Relaxed structures: LaRuSn3

In LaRuSn3, one Sn atom in 15 (6-fold site) was replaced by Zn, In or Sb. All runs used one cell of 25 atoms, in which the atoms and the lattice relaxed.

LaRuSn3 (I4mm), relaxed in PBEsol:
{"group": "I4mm", "cell": {"a": 4.729, "c": 10.966}, "sites": [["La", "2a", 0, 0, 0.9995], ["Ru", "2a", 0, 0, 0.3335], ["Sn", "2a", 0, 0, 0.5612], ["Sn", "4b", 0, 0.5, 0.2408]]}

LaRuSn3 (I4mm), relaxed in r2SCAN+rVV10:
{"group": "I4mm", "cell": {"a": 4.745, "c": 11.028}, "sites": [["La", "2a", 0, 0, 0.9998], ["Ru", "2a", 0, 0, 0.3336], ["Sn", "2a", 0, 0, 0.5606], ["Sn", "4b", 0, 0.5, 0.2409]]}

LaRuSn3 (I4mm), relaxed in HSE06:
{"group": "I4mm", "cell": {"a": 4.74, "c": 11.058}, "sites": [["La", "2a", 0, 0, 0.0006], ["Ru", "2a", 0, 0, 0.3328], ["Sn", "2a", 0, 0, 0.5589], ["Sn", "4b", 0, 0.5, 0.2418]]}

LaRuSn3 (I4mm), relaxed in HSEsol:
{"group": "I4mm", "cell": {"a": 4.697, "c": 10.963}, "sites": [["La", "2a", 0, 0, 0.0001], ["Ru", "2a", 0, 0, 0.3332], ["Sn", "2a", 0, 0, 0.5595], ["Sn", "4b", 0, 0.5, 0.2415]]}

Zn substituting for Sn (6-fold site) in LaRuSn3 (I4mm), 1 in 15, relaxed in r2SCAN:
25
Lattice="7.073 2.3752 -5.5569 7.073 2.3752 5.5569 2.357 -7.1236 -5.5569" pbc="T T T"
Sn 7.072 -4.749 -8.455
Sn 9.422 -2.369 -8.45
La 11.813 -2.38 -5.576
La 7.082 -2.346 -5.554
Sn 4.795 -4.75 -4.911
Sn 9.35 -4.747 -4.911
Sn 9.43 0.001 -4.904
Sn 4.745 -2.467 -2.891
Sn 9.395 -2.457 -2.904
Sn 7.091 -0.011 -2.857
Sn 11.769 0.013 -2.857
Sn 9.466 2.459 -2.904
Zn 7.072 -4.749 -2.681
Ru 2.357 -2.374 -1.871
Ru 11.769 -2.376 -1.87
Ru 7.092 2.378 -1.87
Ru 7.072 -2.385 -1.832
Ru 11.789 2.386 -1.832
La 9.405 -4.742 -0.019
La 4.706 -0.028 0.003
La 9.43 0.001 0
Sn 7.071 -2.347 0.674
Sn 11.79 2.349 0.674
Sn 7.042 0.093 2.666
Sn 9.439 2.37 2.664

Zn substituting for Sn (6-fold site) in LaRuSn3 (I4mm), 1 in 15, relaxed in PBEsol:
25
Lattice="7.0406 2.3528 -5.4765 7.0406 2.3528 5.4765 2.3466 -7.0579 -5.4765" pbc="T T T"
Sn 7.04 -4.705 -8.32
Sn 9.387 -2.35 -8.338
La 11.758 -2.364 -5.517
La 7.051 -2.316 -5.492
Sn 4.804 -4.705 -4.803
Sn 9.277 -4.705 -4.803
Sn 9.387 0 -4.801
Sn 9.361 -2.417 -2.855
Sn 9.413 2.418 -2.855
Zn 7.04 -4.705 -2.755
Sn 4.716 -2.425 -2.845
Sn 7.055 -0.019 -2.809
Sn 11.72 0.02 -2.809
Ru 2.347 -2.353 -1.831
Ru 7.04 -2.388 -1.809
Ru 11.718 -2.352 -1.827
Ru 7.057 2.353 -1.827
Ru 11.735 2.388 -1.809
La 9.363 -4.693 -0.041
La 4.683 -0.036 -0.015
La 9.387 0 -0.01
Sn 7.037 -2.331 0.683
Sn 11.738 2.331 0.683
Sn 7.018 0.072 2.632
Sn 9.388 2.351 2.615

Zn substituting for Sn (6-fold site) in LaRuSn3 (I4mm), 1 in 15, relaxed in r2SCAN+rVV10:
25
Lattice="7.0503 2.3633 -5.5225 7.0503 2.3633 5.5225 2.3495 -7.0882 -5.5225" pbc="T T T"
Sn 7.05 -4.725 -8.398
Sn 9.395 -2.358 -8.401
La 11.774 -2.371 -5.554
La 7.06 -2.333 -5.532
Sn 4.792 -4.725 -4.863
Sn 9.308 -4.725 -4.863
Sn 9.4 0.001 -4.857
Sn 4.727 -2.447 -2.872
Sn 9.368 -2.438 -2.882
Sn 9.432 2.44 -2.882
Sn 7.066 -0.015 -2.837
Sn 11.734 0.017 -2.837
Zn 7.05 -4.725 -2.72
Ru 2.35 -2.363 -1.85
Ru 7.049 -2.384 -1.819
Ru 11.732 -2.363 -1.849
Ru 7.068 2.364 -1.849
Ru 11.752 2.385 -1.819
La 9.375 -4.716 -0.032
La 4.69 -0.029 -0.009
La 9.4 0.001 -0.009
Sn 7.048 -2.337 0.68
Sn 11.752 2.339 0.68
Sn 9.405 2.36 2.644
Sn 7.023 0.085 2.651

Zn substituting for Sn (6-fold site) in LaRuSn3 (I4mm), 1 in 15, relaxed in HSE06:
25
Lattice="7.0392 2.3638 -5.5496 7.0392 2.3638 5.5496 2.3453 -7.088 -5.5496" pbc="T T T"
Sn 7.038 -4.725 -8.431
Sn 9.374 -2.354 -8.433
La 11.75 -2.367 -5.561
La 7.048 -2.331 -5.549
Sn 4.766 -4.723 -4.917
Sn 9.31 -4.726 -4.917
Sn 9.385 0.001 -4.911
Sn 4.723 -2.447 -2.876
Sn 9.348 -2.444 -2.888
Sn 7.059 -0.004 -2.85
Sn 11.711 0.006 -2.85
Sn 9.423 2.446 -2.888
Zn 7.038 -4.725 -2.674
Ru 2.346 -2.362 -1.874
Ru 11.712 -2.368 -1.874
Ru 7.059 2.371 -1.874
Ru 7.037 -2.355 -1.832
Ru 11.733 2.358 -1.832
La 9.366 -4.718 -0.011
La 4.683 -0.03 0
La 9.385 0.001 -0.001
Sn 7.037 -2.341 0.661
Sn 11.734 2.344 0.661
Sn 7.008 0.086 2.674
Sn 9.396 2.357 2.666

Zn substituting for Sn (6-fold site) in LaRuSn3 (I4mm), 1 in 15, relaxed in HSEsol:
25
Lattice="6.9844 2.3407 -5.4923 6.9844 2.3407 5.4923 2.3271 -7.0193 -5.4923" pbc="T T T"
Sn 6.984 -4.679 -8.343
Sn 9.302 -2.333 -8.35
La 6.993 -2.309 -5.496
La 11.659 -2.345 -5.51
Sn 4.735 -4.677 -4.853
Sn 9.232 -4.681 -4.853
Sn 9.312 0.001 -4.847
Sn 9.278 -2.417 -2.858
Sn 9.346 2.42 -2.858
Sn 4.684 -2.421 -2.847
Sn 7.002 -0.009 -2.821
Sn 11.622 0.011 -2.821
Zn 6.984 -4.679 -2.69
Ru 2.328 -2.34 -1.848
Ru 6.982 -2.345 -1.813
Ru 11.622 -2.343 -1.847
Ru 7.002 2.345 -1.847
Ru 11.642 2.347 -1.813
La 9.293 -4.672 -0.018
La 4.647 -0.029 -0.004
La 9.312 0.001 -0.004
Sn 6.982 -2.319 0.661
Sn 11.642 2.321 0.661
Sn 6.956 0.083 2.646
Sn 9.322 2.335 2.635

In substituting for Sn (6-fold site) in LaRuSn3 (I4mm), 1 in 15, relaxed in r2SCAN:
25
Lattice="7.1055 2.3932 -5.5568 7.1055 2.3932 5.5568 2.3679 -7.1777 -5.5568" pbc="T T T"
La 9.482 -4.779 -11.095
Sn 7.105 -4.785 -8.435
Sn 9.486 -2.384 -8.439
Ru 9.49 -4.767 -7.427
La 7.105 -2.367 -5.557
La 11.833 -2.397 -5.538
Sn 4.788 -4.784 -4.912
Sn 9.422 -4.785 -4.912
Sn 9.474 0.001 -4.909
Sn 4.754 -2.415 -2.884
Sn 9.447 -2.418 -2.892
Sn 7.12 0.024 -2.874
Sn 11.828 -0.023 -2.874
Sn 9.501 2.419 -2.892
In 7.105 -4.785 -2.803
Ru 2.368 -2.392 -1.87
Ru 11.825 -2.409 -1.87
Ru 7.102 -2.332 -1.83
Ru 11.846 2.334 -1.83
La 4.737 -0.024 0
La 9.474 0.001 0.007
Sn 7.11 -2.392 0.676
Sn 11.838 2.394 0.676
Sn 7.088 0.023 2.673
Sn 9.461 2.385 2.675

In substituting for Sn (6-fold site) in LaRuSn3 (I4mm), 1 in 15, relaxed in PBEsol:
25
Lattice="7.0576 2.373 -5.4914 7.0576 2.373 5.4914 2.3517 -7.1168 -5.4914" pbc="T T T"
Sn 7.057 -4.744 -8.33
Sn 9.425 -2.364 -8.348
Ru 9.428 -4.726 -7.331
La 2.362 -7.109 -5.491
La 11.752 -2.379 -5.491
La 7.056 -2.344 -5.511
Sn 4.764 -4.742 -4.832
Sn 9.35 -4.746 -4.832
Sn 9.41 0.001 -4.832
Sn 4.721 -2.391 -2.853
Sn 9.383 -2.393 -2.862
Sn 9.437 2.395 -2.862
In 7.057 -4.744 -2.779
Sn 7.073 0.024 -2.846
Sn 11.747 -0.022 -2.846
Ru 2.352 -2.372 -1.842
Ru 11.744 -2.388 -1.84
Ru 7.053 -2.315 -1.802
Ru 11.766 2.317 -1.802
La 4.706 -0.027 -0.019
La 9.41 0.001 -0.011
Sn 7.061 -2.377 0.689
Sn 11.758 2.379 0.689
Sn 7.041 0.02 2.638
Sn 9.394 2.365 2.634

In substituting for Sn (6-fold site) in LaRuSn3 (I4mm), 1 in 15, relaxed in r2SCAN+rVV10:
25
Lattice="7.0774 2.3819 -5.5272 7.0774 2.3819 5.5272 2.3585 -7.1438 -5.5272" pbc="T T T"
Sn 7.077 -4.762 -8.389
Sn 9.45 -2.373 -8.398
Ru 9.453 -4.745 -7.381
La 2.366 -7.137 -5.522
La 7.077 -2.357 -5.54
La 11.787 -2.387 -5.522
Sn 4.771 -4.761 -4.874
Sn 9.382 -4.763 -4.874
Sn 9.436 0.001 -4.872
Sn 4.735 -2.404 -2.869
Sn 9.409 -2.405 -2.878
Sn 7.092 0.023 -2.861
Sn 11.781 -0.021 -2.861
Sn 9.463 2.407 -2.878
In 7.077 -4.762 -2.798
Ru 2.359 -2.381 -1.854
Ru 11.778 -2.397 -1.854
Ru 7.074 -2.323 -1.813
Ru 11.799 2.325 -1.813
La 4.718 -0.024 -0.013
La 9.436 0.001 -0.005
Sn 7.081 -2.382 0.684
Sn 11.791 2.383 0.684
Sn 7.06 0.023 2.658
Sn 9.423 2.374 2.657

In substituting for Sn (6-fold site) in LaRuSn3 (I4mm), 1 in 15, relaxed in HSE06:
25
Lattice="7.0614 2.383 -5.5465 7.0614 2.383 5.5465 2.3524 -7.1451 -5.5465" pbc="T T T"
La 9.422 -4.757 -11.075
Sn 7.06 -4.762 -8.414
Sn 9.427 -2.372 -8.412
Ru 9.431 -4.744 -7.417
La 7.062 -2.355 -5.547
La 11.759 -2.385 -5.529
Sn 4.755 -4.761 -4.913
Sn 9.366 -4.764 -4.913
Sn 9.415 0.002 -4.911
Sn 4.725 -2.4 -2.874
Sn 9.387 -2.404 -2.883
Sn 7.076 0.026 -2.859
Sn 11.753 -0.023 -2.859
Sn 9.442 2.407 -2.883
In 7.06 -4.762 -2.785
Ru 2.353 -2.381 -1.871
Ru 11.751 -2.398 -1.87
Ru 7.057 -2.317 -1.83
Ru 11.772 2.32 -1.83
La 4.706 -0.025 0
La 9.415 0.002 0.008
Sn 7.065 -2.383 0.663
Sn 11.764 2.386 0.663
Sn 7.043 0.02 2.672
Sn 9.403 2.375 2.681

In substituting for Sn (6-fold site) in LaRuSn3 (I4mm), 1 in 15, relaxed in HSEsol:
25
Lattice="7.0036 2.3609 -5.4917 7.0036 2.3609 5.4917 2.3334 -7.0793 -5.4917" pbc="T T T"
Sn 7.003 -4.719 -8.33
Sn 9.35 -2.35 -8.334
Ru 9.354 -4.701 -7.337
La 2.341 -7.074 -5.484
La 11.664 -2.363 -5.484
La 7.004 -2.332 -5.499
Sn 4.717 -4.717 -4.853
Sn 9.288 -4.721 -4.853
Sn 9.338 0.001 -4.852
Sn 9.311 -2.382 -2.857
Sn 9.364 2.385 -2.857
In 7.003 -4.719 -2.768
Sn 4.685 -2.378 -2.848
Sn 7.018 0.025 -2.835
Sn 11.657 -0.023 -2.835
Ru 2.334 -2.36 -1.847
Ru 11.655 -2.376 -1.846
Ru 7 -2.299 -1.808
Ru 11.675 2.302 -1.808
La 4.667 -0.026 -0.008
La 9.338 0.001 0
Sn 7.007 -2.361 0.667
Sn 11.669 2.364 0.667
Sn 6.986 0.02 2.644
Sn 9.326 2.353 2.649

Sb substituting for Sn (6-fold site) in LaRuSn3 (I4mm), 1 in 15, relaxed in r2SCAN:
25
Lattice="7.1723 2.383 -5.524 7.1723 2.383 5.524 2.3899 -7.1464 -5.524" pbc="T T T"
Sn 7.172 -4.764 -8.383
Sn 9.553 -2.388 -8.373
La 7.172 -2.394 -5.502
La 11.96 -2.373 -5.53
Sn 9.563 0.001 -4.854
Sn 4.731 -4.765 -4.845
Sb 7.172 -4.764 -2.891
Sn 4.769 -2.354 -2.868
Sn 9.583 -2.353 -2.862
Sn 7.16 -0.01 -2.857
Sn 11.965 0.012 -2.857
Sn 9.543 2.355 -2.862
Ru 7.174 -2.418 -1.867
Ru 11.951 2.42 -1.867
Ru 2.39 -2.382 -1.839
Ru 11.964 -2.373 -1.832
Ru 7.162 2.375 -1.832
La 4.781 0.013 0.022
La 9.563 0.001 0.017
La 14.338 4.758 -0.006
Sn 7.167 -2.387 0.653
Sn 7.222 2.384 0.679
Sn 11.959 2.389 0.653
Sn 7.184 -0.027 2.656
Sn 9.572 2.39 2.675

Sb substituting for Sn (6-fold site) in LaRuSn3 (I4mm), 1 in 15, relaxed in PBEsol:
25
Lattice="7.1116 2.3635 -5.4727 7.1116 2.3635 5.4727 2.3696 -7.0878 -5.4727" pbc="T T T"
Sn 7.111 -4.725 -8.314
Sn 9.469 -2.369 -8.295
La 7.111 -2.378 -5.464
La 11.861 -2.352 -5.49
Sn 4.688 -4.728 -4.787
Sn 9.482 0.001 -4.794
Sb 7.111 -4.725 -2.874
Sn 4.729 -2.341 -2.844
Sn 9.502 -2.337 -2.836
Sn 7.1 -0.013 -2.833
Sn 11.864 0.015 -2.833
Sn 9.462 2.34 -2.836
Ru 2.37 -2.362 -1.816
Ru 7.114 -2.401 -1.844
Ru 11.864 -2.35 -1.81
Ru 7.099 2.353 -1.81
Ru 11.849 2.403 -1.844
La 4.741 0.017 0.008
La 9.482 0.001 0.004
Sn 7.107 -2.364 0.66
Sn 7.164 2.367 0.685
Sn 11.857 2.366 0.66
Sn 7.123 -0.021 2.629
Sn 9.495 2.371 2.65
La 7.102 2.354 5.455

Sb substituting for Sn (6-fold site) in LaRuSn3 (I4mm), 1 in 15, relaxed in r2SCAN+rVV10:
25
Lattice="7.1405 2.3726 -5.4996 7.1405 2.3726 5.4996 2.3791 -7.1145 -5.4996" pbc="T T T"
Sn 7.139 -4.742 -8.349
Sn 9.509 -2.377 -8.338
La 7.14 -2.383 -5.489
La 11.906 -2.362 -5.516
Sn 4.709 -4.744 -4.815
Sn 9.52 0.001 -4.823
Sb 7.139 -4.742 -2.881
Sn 4.747 -2.344 -2.857
Sn 9.54 -2.343 -2.85
Sn 9.5 2.345 -2.85
Sn 7.128 -0.01 -2.847
Sn 11.912 0.012 -2.847
Ru 7.143 -2.407 -1.853
Ru 11.898 2.409 -1.853
Ru 2.38 -2.371 -1.825
Ru 11.911 -2.362 -1.817
Ru 7.129 2.364 -1.817
La 4.76 0.013 0.01
La 9.52 0.001 0.006
Sn 7.135 -2.376 0.658
Sn 7.19 2.374 0.685
Sn 11.905 2.379 0.658
Sn 7.152 -0.026 2.643
Sn 9.531 2.379 2.661
La 7.134 2.364 5.484

Sb substituting for Sn (6-fold site) in LaRuSn3 (I4mm), 1 in 15, relaxed in HSE06:
25
Lattice="7.1331 2.3702 -5.5105 7.1331 2.3702 5.5105 2.376 -7.1053 -5.5105" pbc="T T T"
Sn 7.132 -4.736 -8.355
Sn 9.5 -2.372 -8.346
La 7.134 -2.381 -5.491
La 11.895 -2.36 -5.519
Sn 9.51 0.002 -4.85
Sn 4.705 -4.737 -4.843
Sb 7.132 -4.736 -2.885
Sn 4.743 -2.345 -2.853
Sn 9.53 -2.342 -2.848
Sn 7.121 -0.01 -2.841
Sn 11.899 0.014 -2.841
Sn 9.49 2.346 -2.848
Ru 7.135 -2.408 -1.865
Ru 11.885 2.412 -1.865
Ru 2.377 -2.368 -1.836
Ru 11.898 -2.358 -1.83
Ru 7.122 2.362 -1.83
La 4.753 0.015 0.02
La 9.51 0.002 0.016
La 14.259 4.734 -0.008
Sn 7.124 -2.371 0.642
Sn 11.896 2.375 0.642
Sn 7.182 2.371 0.668
Sn 7.144 -0.021 2.658
Sn 9.52 2.376 2.675

Sb substituting for Sn (6-fold site) in LaRuSn3 (I4mm), 1 in 15, relaxed in HSEsol:
25
Lattice="7.0711 2.349 -5.4617 7.0711 2.349 5.4617 2.3554 -7.0422 -5.4617" pbc="T T T"
Sn 7.07 -4.694 -8.285
Sn 9.417 -2.351 -8.275
La 11.79 -2.339 -5.473
La 7.072 -2.361 -5.448
Sn 4.664 -4.695 -4.793
Sn 9.428 0.002 -4.8
Sb 7.07 -4.694 -2.863
Sn 4.702 -2.324 -2.829
Sn 9.447 -2.321 -2.824
Sn 7.059 -0.01 -2.819
Sn 11.796 0.014 -2.819
Sn 9.408 2.325 -2.824
Ru 7.074 -2.386 -1.845
Ru 2.356 -2.347 -1.817
Ru 11.795 -2.337 -1.81
Ru 7.06 2.341 -1.81
Ru 11.781 2.39 -1.845
La 4.712 0.016 0.014
La 9.428 0.002 0.01
Sn 7.062 -2.349 0.643
Sn 11.793 2.353 0.643
Sn 7.12 2.35 0.669
Sn 7.082 -0.021 2.632
Sn 9.438 2.355 2.649
La 7.065 2.343 5.45
